Relaxed structures: Ti5TaIr2

One point defect at a time was put into Ti5TaIr2: Ir-on-Ti antisite (site 1 of 2); Ti-on-Ta antisite. The perfect cell has 32 atoms. Its lattice was held, and the atoms relaxed.

Ti5TaIr2 (P-4m2), relaxed in PBEsol:
{"group": "P-4m2", "cell": {"a": 4.971, "c": 5.004}, "sites": [["Ir", "2g", 0, 0.5, 0.7469], ["Ta", "1d", 0, 0, 0.5], ["Ti", "1a", 0, 0, 0], ["Ti", "4k", 0.2494, 0.5, 0.2473]]}

A neutral Ir-on-Ti antisite (site 1 of 2) in Ti5TaIr2 (P-4m2), 32-atom cell, relaxed in r2SCAN:
{"group": "I-4m2", "cell": {"a": 10.055, "c": 10.009}, "sites": [["Ir", "2a", 0, 0, 0], ["Ir", "8i", 0, 0.2496, 0.6267], ["Ir", "8i", 0, 0.2501, 0.1298], ["Ta", "2c", 0, 0.5, 0.25], ["Ta", "2d", 0, 0.5, 0.75], ["Ta", "4e", 0, 0, 0.2491], ["Ti", "2b", 0, 0, 0.5], ["Ti", "4f", 0, 0.5, 0], ["Ti", "16j", 0.1238, 0.248, 0.8773], ["Ti", "16j", 0.1256, 0.2496, 0.3758]]}

A neutral Ir-on-Ti antisite (site 1 of 2) in Ti5TaIr2 (P-4m2), 32-atom cell, relaxed in PBEsol:
{"group": "I-4m2", "cell": {"a": 9.941, "c": 10.009}, "sites": [["Ir", "2a", 0, 0, 0], ["Ir", "8i", 0, 0.2497, 0.6261], ["Ir", "8i", 0, 0.25, 0.1288], ["Ta", "2c", 0, 0.5, 0.25], ["Ta", "2d", 0, 0.5, 0.75], ["Ta", "4e", 0, 0, 0.2494], ["Ti", "2b", 0, 0, 0.5], ["Ti", "4f", 0, 0.5, 0.5002], ["Ti", "16j", 0.1237, 0.248, 0.8771], ["Ti", "16j", 0.1255, 0.2502, 0.376]]}

A neutral Ti-on-Ta antisite in Ti5TaIr2 (P-4m2), 32-atom cell, relaxed in r2SCAN:
{"group": "I-4m2", "cell": {"a": 10.055, "c": 10.009}, "sites": [["Ir", "8i", 0, 0.2489, 0.8762], ["Ir", "8i", 0, 0.25, 0.3768], ["Ta", "2b", 0, 0, 0.5], ["Ta", "4f", 0, 0.5, 0.0002], ["Ti", "2a", 0, 0, 0], ["Ti", "2c", 0, 0.5, 0.25], ["Ti", "2d", 0, 0.5, 0.75], ["Ti", "4e", 0, 0, 0.2483], ["Ti", "16j", 0.1246, 0.2489, 0.1259], ["Ti", "16j", 0.1251, 0.2494, 0.6259]]}

A neutral Ti-on-Ta antisite in Ti5TaIr2 (P-4m2), 32-atom cell, relaxed in PBEsol:
{"group": "I-4m2", "cell": {"a": 9.941, "c": 10.009}, "sites": [["Ir", "8i", 0, 0.2491, 0.8762], ["Ir", "8i", 0, 0.2498, 0.3762], ["Ta", "2b", 0, 0, 0.5], ["Ta", "4f", 0, 0.5, 0.0003], ["Ti", "2a", 0, 0, 0], ["Ti", "2c", 0, 0.5, 0.25], ["Ti", "2d", 0, 0.5, 0.75], ["Ti", "4e", 0, 0, 0.2475], ["Ti", "16j", 0.1247, 0.2492, 0.1259], ["Ti", "16j", 0.1249, 0.2495, 0.6261]]}
